Relaxed structures: BaPtAuBi2

The outermost plane of Bi on both faces of a (100) film of BaPtAuBi2 was replaced by P, As or Sb. The film has 20 atoms in its cell. They relaxed, at the in-plane lattice that an earlier step gave it.

A (100) film of BaPtAuBi2, about 10 Å thick (on the ordered crystal's own axes), relaxed in PBEsol:
20
Lattice="4.8871 0 0 0 10.9809 0 0 0 21.0085" pbc="T T F"
Bi 1.222 1.263 6.36
Bi 3.665 5.15 6.688
Pt 1.222 3.875 7.055
Ba 1.222 8.058 7.061
Au 3.665 10.918 7.12
Au 1.222 10.817 8.865
Pt 3.665 6.596 9.128
Ba 3.665 2.47 9.152
Bi 1.222 5.308 9.334
Bi 3.665 9.303 9.54
Bi 1.222 1.218 11.469
Bi 3.665 5.214 11.674
Pt 1.222 3.926 11.88
Ba 1.222 8.052 11.857
Au 3.665 10.685 12.144
Ba 3.665 2.464 13.947
Au 1.222 10.584 13.889
Pt 3.665 6.646 13.953
Bi 1.222 5.371 14.321
Bi 3.665 9.258 14.648

A (100) film of BaPtAuBi2, about 10 Å thick (on the ordered crystal's own axes), relaxed in r2SCAN:
20
Lattice="4.8871 0 0 0 10.9809 0 0 0 21.0085" pbc="T T F"
Bi 1.222 1.247 6.288
Bi 3.665 5.159 6.612
Pt 1.222 3.874 6.989
Ba 1.222 8.085 6.953
Au 3.665 10.891 7.03
Au 1.222 10.837 8.853
Ba 3.665 2.461 9.13
Pt 3.665 6.567 9.096
Bi 1.222 5.298 9.289
Bi 3.665 9.279 9.495
Bi 1.222 1.242 11.513
Bi 3.665 5.223 11.72
Pt 1.222 3.955 11.913
Ba 1.222 8.06 11.878
Au 3.665 10.666 12.156
Pt 3.665 6.647 14.02
Au 1.222 10.612 13.979
Ba 3.665 2.437 14.056
Bi 1.222 5.362 14.397
Bi 3.665 9.274 14.72

A (100) film of BaPtAuBi2, about 10 Å thick (on the ordered crystal's own axes), with P for the outermost Bi, relaxed in PBEsol:
20
Lattice="4.8871 0 0 0 10.9809 0 0 0 21.2956" pbc="T T F"
Au 3.665 1.006 6.557
Bi 3.665 5.076 6.907
P 1.222 1.382 7.074
Ba 1.222 8.039 7.237
Pt 1.222 3.658 7.289
Au 1.222 10.904 9.025
Pt 3.665 6.644 9.25
Ba 3.665 2.368 9.409
Bi 1.222 5.278 9.478
Bi 3.665 9.39 9.546
Bi 1.222 1.131 11.75
Bi 3.665 5.243 11.817
Ba 1.222 8.153 11.886
Pt 1.222 3.878 12.045
Au 3.665 10.598 12.27
Pt 3.665 6.864 14.007
Ba 3.665 2.483 14.059
P 3.665 9.139 14.222
Bi 1.222 5.446 14.388
Au 1.222 9.515 14.739

A (100) film of BaPtAuBi2, about 10 Å thick (on the ordered crystal's own axes), with P for the outermost Bi, relaxed in r2SCAN:
20
Lattice="4.8871 0 0 0 10.9809 0 0 0 21.2956" pbc="T T F"
Au 3.665 0.975 6.44
Bi 3.665 5.1 6.819
P 1.222 1.36 6.982
Ba 1.222 8.127 7.132
Pt 1.222 3.65 7.215
Au 1.222 10.914 8.991
Pt 3.665 6.611 9.206
Ba 3.665 2.368 9.359
Bi 1.222 5.275 9.424
Bi 3.665 9.355 9.543
Bi 1.222 1.166 11.753
Bi 3.665 5.246 11.871
Ba 1.222 8.154 11.937
Pt 1.222 3.911 12.09
Au 3.665 10.588 12.304
Pt 3.665 6.871 14.08
Ba 3.665 2.395 14.164
P 3.665 9.162 14.314
Bi 1.222 5.421 14.476
Au 1.222 9.546 14.855

A (100) film of BaPtAuBi2, about 10 Å thick (on the ordered crystal's own axes), with As for the outermost Bi, relaxed in PBEsol:
20
Lattice="4.8871 0 0 0 10.9809 0 0 0 21.2956" pbc="T T F"
Au 3.665 0.192 6.875
Bi 3.665 4.928 6.894
As 1.222 1.086 7.098
Ba 1.222 8.182 7.14
Pt 1.222 3.507 7.309
Pt 3.665 6.528 9.222
Ba 3.665 2.35 9.429
Bi 1.222 5.232 9.431
Bi 3.665 9.264 9.373
Au 1.222 10.87 9.396
Bi 1.222 1.257 11.923
Bi 3.665 5.29 11.864
Ba 1.222 8.171 11.866
Au 3.665 10.632 11.899
Pt 1.222 3.994 12.074
Pt 3.665 7.014 13.987
Ba 3.665 2.339 14.156
As 3.665 9.435 14.197
Bi 1.222 5.593 14.402
Au 1.222 10.329 14.421

A (100) film of BaPtAuBi2, about 10 Å thick (on the ordered crystal's own axes), with Sb for the outermost Bi, relaxed in PBEsol:
20
Lattice="4.8871 0 0 0 10.9809 0 0 0 21.2956" pbc="T T F"
Sb 1.222 1.214 6.726
Bi 3.665 5.086 6.842
Pt 1.222 3.758 7.223
Ba 1.222 8.057 7.179
Au 3.665 10.949 7.158
Au 1.222 10.826 9.121
Ba 3.665 2.438 9.346
Pt 3.665 6.566 9.255
Bi 1.222 5.276 9.46
Bi 3.665 9.282 9.582
Bi 1.222 1.239 11.713
Bi 3.665 5.246 11.835
Ba 1.222 8.083 11.95
Pt 1.222 3.956 12.04
Au 3.665 10.676 12.174
Ba 3.665 2.465 14.116
Pt 3.665 6.763 14.073
Au 1.222 10.554 14.138
Bi 1.222 5.435 14.454
Sb 3.665 9.308 14.569

A (100) film of BaPtAuBi2, about 10 Å thick (on the ordered crystal's own axes), with Sb for the outermost Bi, relaxed in r2SCAN:
20
Lattice="4.8871 0 0 0 10.9809 0 0 0 21.2956" pbc="T T F"
Sb 1.222 1.16 6.714
Bi 3.665 5.073 6.775
Au 3.665 10.902 6.94
Ba 1.222 8.099 7.053
Pt 1.222 3.727 7.164
Pt 3.665 6.534 9.223
Au 1.222 10.86 9.189
Ba 3.665 2.405 9.343
Bi 1.222 5.259 9.414
Bi 3.665 9.261 9.476
Bi 1.222 1.261 11.819
Bi 3.665 5.263 11.881
Ba 1.222 8.116 11.953
Pt 1.222 3.988 12.073
Au 3.665 10.642 12.106
Pt 3.665 6.795 14.131
Ba 3.665 2.422 14.243
Au 1.222 10.6 14.355
Bi 1.222 5.449 14.521
Sb 3.665 9.362 14.582
